Relaxed structures: Sn5Ge3O8

In Sn5Ge3O8, every Sn atom was replaced by Zn or Pb. Each began in the structure of Sn5Ge3O8, and the atoms and the lattice relaxed within its symmetry.

Sn5Ge3O8 (Cm), unstable to distortion according to a learned potential, relaxed in LDA (CP2K):
{"group": "Cm", "cell": {"a": 4.867, "b": 4.523, "c": 22.816, "beta": 90.06}, "sites": [["Ge", "2a", 0.0719, 0.5, 0.1374], ["Ge", "2a", 0.4116, 0.5, 0.243], ["Ge", "2a", 0.468, 0, 0.8916], ["O", "2a", 0.0248, 0.5, 0.2201], ["O", "2a", 0.0356, 0.5, 0.9754], ["O", "2a", 0.087, 0, 0.9129], ["O", "2a", 0.4573, 0.5, 0.1594], ["O", "2a", 0.462, 0.5, 0.665], ["O", "2a", 0.4676, 0, 0.4691], ["O", "2a", 0.494, 0, 0.7295], ["O", "2a", 0.4992, 0.5, 0.4047], ["Sn", "2a", 0.0331, 0.5, 0.6368], ["Sn", "2a", 0.0386, 0, 0.4982], ["Sn", "2a", 0.0984, 0, 0.005], ["Sn", "2a", 0.4234, 0.5, 0.7584], ["Sn", "2a", 0.4276, 0, 0.3765]]}

Zn5Ge3O8 (Cm), unstable to distortion according to a learned potential, relaxed in LDA (CP2K):
{"group": "Cm", "cell": {"a": 5.63, "b": 3.325, "c": 20.692, "beta": 90.92}, "sites": [["Ge", "2a", 0.0901, 0, 0.1159], ["Ge", "2a", 0.1861, 0.5, 0.7264], ["Ge", "2a", 0.425, 0, 0.8712], ["O", "2a", 0.0882, 0, 0.019], ["O", "2a", 0.1374, 0, 0.509], ["O", "2a", 0.2538, 0.5, 0.0986], ["O", "2a", 0.258, 0.5, 0.8527], ["O", "2a", 0.2898, 0.5, 0.3863], ["O", "2a", 0.4145, 0, 0.7767], ["O", "2a", 0.4423, 0, 0.2637], ["O", "2a", 0.487, 0, 0.632], ["Zn", "2a", 0.1041, 0, 0.2335], ["Zn", "2a", 0.1501, 0, 0.6035], ["Zn", "2a", 0.299, 0.5, 0.4811], ["Zn", "2a", 0.4233, 0, 0.9888], ["Zn", "2a", 0.4514, 0, 0.3585]]}

Pb5Ge3O8 (Cm), unstable to distortion according to a learned potential, relaxed in LDA (CP2K):
{"group": "Cm", "cell": {"a": 4.888, "b": 4.728, "c": 22.733, "beta": 90.56}, "sites": [["Ge", "2a", 0.0267, 0.5, 0.8938], ["Ge", "2a", 0.0543, 0.5, 0.1371], ["Ge", "2a", 0.3947, 0.5, 0.2413], ["O", "2a", 0.0109, 0.5, 0.2191], ["O", "2a", 0.1164, 0.5, 0.9766], ["O", "2a", 0.1555, 0, 0.912], ["O", "2a", 0.4361, 0.5, 0.1577], ["O", "2a", 0.4816, 0.5, 0.4], ["O", "2a", 0.4842, 0, 0.4705], ["O", "2a", 0.4931, 0.5, 0.6635], ["O", "2a", 0.4967, 0, 0.7342], ["Pb", "2a", 0.0666, 0, 0.0058], ["Pb", "2a", 0.4348, 0, 0.3749], ["Pb", "2a", 0.4424, 0.5, 0.4972], ["Pb", "2a", 0.4492, 0, 0.6386], ["Pb", "2a", 0.4567, 0.5, 0.7608]]}
